Y4AsSbBi2 (P2/m)

Y4AsSbBi2 was modelled from Sc4AsSbBi2 (P2/m) by replacing Sc by Y.

Our DFT code relaxed the cell in r2SCAN, with our DFT code's soft PAW datasets, plane waves to 500 eV, Gaussian smearing of 0.1 eV. A copy was also relaxed with PBEsol (our DFT code) and the machine-learned potential PET-MAD-S 1.6.

Computing times, on virtual CPUs of a shared AMD EPYC server
Method | k-points | One run
r2SCAN (our DFT code) | 6×9×6 | 2.2 min on 1 CPU
PBEsol (our DFT code) | 6×9×6 | 90 s on 1 CPU
r2SCAN+SOC (our DFT code) | 6×9×6 | 2 min on 4 CPUs
TM (VASP) | 6×9×6 | not given
HSE06 (our DFT code) | 5×7×5 | 64 s on 6 CPUs
PET-MAD-S 1.6 | n/a | under 1 s on 1 CPU
One run is the wall time to compute the 8-atom cell from scratch, at fixed geometry with those k-points, plus any analysis of its bands, orbitals and charges, which differs between methods.

The density of states is a broadened average over interpolated bands, and can be 20% or more from the value at the Fermi level itself.

Monoclinic, P2/m (No. 10), with a = 7.553 Å, b = 4.349 Å, c = 7.577 Å, β = 109.3°
Y 2m (0.255, 0, 0.739), 2n (0.263, 1/2, 0.266)
As 1g (1/2, 0, 1/2)
Sb 1f (0, 1/2, 1/2)
Bi 1a (0, 0, 0), 1e (1/2, 1/2, 0)

At 0 K, r2SCAN finds no imaginary vibration at the zone centre.

Property | r2SCAN | PBEsol | PET-MAD-S 1.6
Formation energy (eV/atom) | −1.358 | −1.158 | −1.353
Volume per atom (Å³) | 29.36 | 28.17 | 29.28
Bulk modulus (GPa) | n/a | 66 | 56
Density of states at E_F (states/eV per atom) | 0.11 | 0.16 | n/a
Shear modulus (GPa) | n/a | 38 | 35
Debye temperature from elasticity (K) | n/a | 251 | 242
Highest phonon at Γ (cm⁻¹) | 189 | 186 | 171

It has no band gap in r2SCAN, and the states at the Fermi level are mainly Y d and Bi p. It has none in HSE06 either.